Relaxed structures: Nb3ZrO8

Biaxial strain was applied to Nb3ZrO8 in the (110) plane. Positive strain is tensile. Indices refer to the conventional cell of the ordered crystal (I-42m). On the tetragonal axes of the simpler crystal in which Zr and Nb aren't told apart, (110) is of the type {100}. The atoms and the rest of the lattice relaxed, so that the only stress is the imposed one.

Nb3ZrO8 (I-42m), -1.5% biaxial strain in the (110) plane, relaxed in PBEsol (VASP):
{"group": "Fmm2", "cell": {"a": 6.981, "b": 7.072, "c": 9.965}, "sites": [["Nb", "4a", 0, 0, 0.5], ["Nb", "8b", 0.25, 0.25, 0.25], ["O", "8c", 0, 0.2467, 0.6266], ["O", "8c", 0, 0.247, 0.3746], ["O", "8d", 0.2467, 0, 0.372], ["O", "8d", 0.2469, 0, 0.6268], ["Zr", "4a", 0, 0, 0]]}

Nb3ZrO8 (I-42m), -0.75% biaxial strain in the (110) plane, relaxed in PBEsol (VASP):
{"group": "Fmm2", "cell": {"a": 7.034, "b": 7.164, "c": 10.041}, "sites": [["Nb", "4a", 0, 0, 0.5077], ["Nb", "8b", 0.25, 0.25, 0.2504], ["O", "8c", 0, 0.2184, 0.8495], ["O", "8c", 0, 0.235, 0.6039], ["O", "8d", 0.2251, 0, 0.3946], ["O", "8d", 0.2319, 0, 0.1484], ["Zr", "4a", 0, 0, 0.9988]]}

Nb3ZrO8 (I-42m), +0.75% biaxial strain in the (110) plane, relaxed in PBEsol (VASP) (doubtful: the cells may differ in a second way, such as a distortion that only some of them made, so their differences needn't come from the stated change):
{"group": "Fmm2", "cell": {"a": 6.943, "b": 7.14, "c": 10.192}, "sites": [["Nb", "4a", 0, 0, 0.482], ["Nb", "8b", 0.25, 0.25, 0.2471], ["O", "8c", 0, 0.2013, 0.1515], ["O", "8c", 0, 0.2393, 0.395], ["O", "8d", 0.2114, 0, 0.6092], ["O", "8d", 0.2375, 0, 0.8561], ["Zr", "4a", 0, 0, 0.0005]]}

Nb3ZrO8 (I-42m), +1.5% biaxial strain in the (110) plane, relaxed in PBEsol (VASP) (doubtful: the cells may differ in a second way, such as a distortion that only some of them made, so their differences needn't come from the stated change):
{"group": "Fmm2", "cell": {"a": 6.877, "b": 7.194, "c": 10.268}, "sites": [["Nb", "4a", 0, 0, 0.5207], ["Nb", "8b", 0.25, 0.25, 0.2527], ["O", "8c", 0, 0.1944, 0.8468], ["O", "8c", 0, 0.2403, 0.6033], ["O", "8d", 0.2081, 0, 0.392], ["O", "8d", 0.2384, 0, 0.145], ["Zr", "4a", 0, 0, 0.9998]]}

Nb3ZrO8 (I-42m), +1.5% biaxial strain in the (110) plane, other dimensions held, relaxed in PBEsol (VASP):
{"group": "Fmm2", "cell": {"a": 7.087, "b": 7.194, "c": 10.268}, "sites": [["Nb", "4a", 0, 0, 0.507], ["Nb", "8b", 0.25, 0.25, 0.2498], ["O", "8c", 0, 0.2146, 0.8446], ["O", "8c", 0, 0.2341, 0.5993], ["O", "8d", 0.2249, 0, 0.4003], ["O", "8d", 0.2274, 0, 0.1534], ["Zr", "4a", 0, 0, 0.9983]]}
